Relaxed structures: Fe4MnCoPt4Ni2

In Fe4MnCoPt4Ni2, every Co atom was replaced by Ru or Pd. Each began in the structure of Fe4MnCoPt4Ni2, and the atoms and the lattice relaxed within its symmetry.

Fe4MnCoPt4Ni2 (P4mm), spin-polarized, relaxed in PBEsol:
{"group": "P4mm", "cell": {"a": 2.657, "c": 21.52}, "sites": [["Co", "1a", 0, 0, 0.8256], ["Fe", "1a", 0, 0, 0.1727], ["Fe", "1a", 0, 0, 0.5016], ["Fe", "1a", 0, 0, 0.6759], ["Fe", "1a", 0, 0, 0.9984], ["Mn", "1a", 0, 0, 0.3251], ["Ni", "1b", 0.5, 0.5, 0.2482], ["Ni", "1b", 0.5, 0.5, 0.7527], ["Pt", "1b", 0.5, 0.5, 0.0856], ["Pt", "1b", 0.5, 0.5, 0.4144], ["Pt", "1b", 0.5, 0.5, 0.5889], ["Pt", "1b", 0.5, 0.5, 0.9108]]}

Fe4MnCoPt4Ni2 (P4mm), spin-polarized, relaxed in r2SCAN:
{"group": "P4mm", "cell": {"a": 2.715, "c": 21.432}, "sites": [["Co", "1a", 0, 0, 0.8257], ["Fe", "1a", 0, 0, 0.1723], ["Fe", "1a", 0, 0, 0.5019], ["Fe", "1a", 0, 0, 0.6763], ["Fe", "1a", 0, 0, 0.998], ["Mn", "1a", 0, 0, 0.3251], ["Ni", "1b", 0.5, 0.5, 0.2468], ["Ni", "1b", 0.5, 0.5, 0.7525], ["Pt", "1b", 0.5, 0.5, 0.086], ["Pt", "1b", 0.5, 0.5, 0.4152], ["Pt", "1b", 0.5, 0.5, 0.5893], ["Pt", "1b", 0.5, 0.5, 0.9108]]}

Fe4MnRuPt4Ni2 (P4mm), spin-polarized, relaxed in r2SCAN:
{"group": "P4mm", "cell": {"a": 2.716, "c": 21.821}, "sites": [["Fe", "1a", 0, 0, 0.0038], ["Fe", "1a", 0, 0, 0.1752], ["Fe", "1a", 0, 0, 0.499], ["Fe", "1a", 0, 0, 0.6703], ["Mn", "1a", 0, 0, 0.3253], ["Ni", "1b", 0.5, 0.5, 0.2483], ["Ni", "1b", 0.5, 0.5, 0.7459], ["Pt", "1b", 0.5, 0.5, 0.0904], ["Pt", "1b", 0.5, 0.5, 0.4138], ["Pt", "1b", 0.5, 0.5, 0.5848], ["Pt", "1b", 0.5, 0.5, 0.918], ["Ru", "1a", 0, 0, 0.8252]]}

Fe4MnRuPt4Ni2 (P4mm), spin-polarized, relaxed in HSE06 (doubtful):
{"group": "P4mm", "cell": {"a": 2.77, "c": 21.554}, "sites": [["Fe", "1a", 0, 0, 0.003], ["Fe", "1a", 0, 0, 0.175], ["Fe", "1a", 0, 0, 0.5002], ["Fe", "1a", 0, 0, 0.6712], ["Mn", "1a", 0, 0, 0.3255], ["Ni", "1b", 0.5, 0.5, 0.2456], ["Ni", "1b", 0.5, 0.5, 0.7439], ["Pt", "1b", 0.5, 0.5, 0.0926], ["Pt", "1b", 0.5, 0.5, 0.4133], ["Pt", "1b", 0.5, 0.5, 0.5888], ["Pt", "1b", 0.5, 0.5, 0.916], ["Ru", "1a", 0, 0, 0.8249]]}

Fe4MnPdPt4Ni2 (P4mm), spin-polarized, relaxed in r2SCAN:
{"group": "P4mm", "cell": {"a": 2.746, "c": 21.452}, "sites": [["Fe", "1a", 0, 0, 0.003], ["Fe", "1a", 0, 0, 0.1753], ["Fe", "1a", 0, 0, 0.5002], ["Fe", "1a", 0, 0, 0.6723], ["Mn", "1a", 0, 0, 0.3257], ["Ni", "1b", 0.5, 0.5, 0.2484], ["Ni", "1b", 0.5, 0.5, 0.7405], ["Pd", "1a", 0, 0, 0.8232], ["Pt", "1b", 0.5, 0.5, 0.0904], ["Pt", "1b", 0.5, 0.5, 0.4145], ["Pt", "1b", 0.5, 0.5, 0.5873], ["Pt", "1b", 0.5, 0.5, 0.9194]]}

Fe4MnPdPt4Ni2 (P4mm), spin-polarized, relaxed in HSE06:
{"group": "P4mm", "cell": {"a": 2.791, "c": 21.308}, "sites": [["Fe", "1a", 0, 0, 0.003], ["Fe", "1a", 0, 0, 0.1753], ["Fe", "1a", 0, 0, 0.5002], ["Fe", "1a", 0, 0, 0.6719], ["Mn", "1a", 0, 0, 0.3257], ["Ni", "1b", 0.5, 0.5, 0.2457], ["Ni", "1b", 0.5, 0.5, 0.7419], ["Pd", "1a", 0, 0, 0.8226], ["Pt", "1b", 0.5, 0.5, 0.0934], ["Pt", "1b", 0.5, 0.5, 0.4136], ["Pt", "1b", 0.5, 0.5, 0.5887], ["Pt", "1b", 0.5, 0.5, 0.918]]}
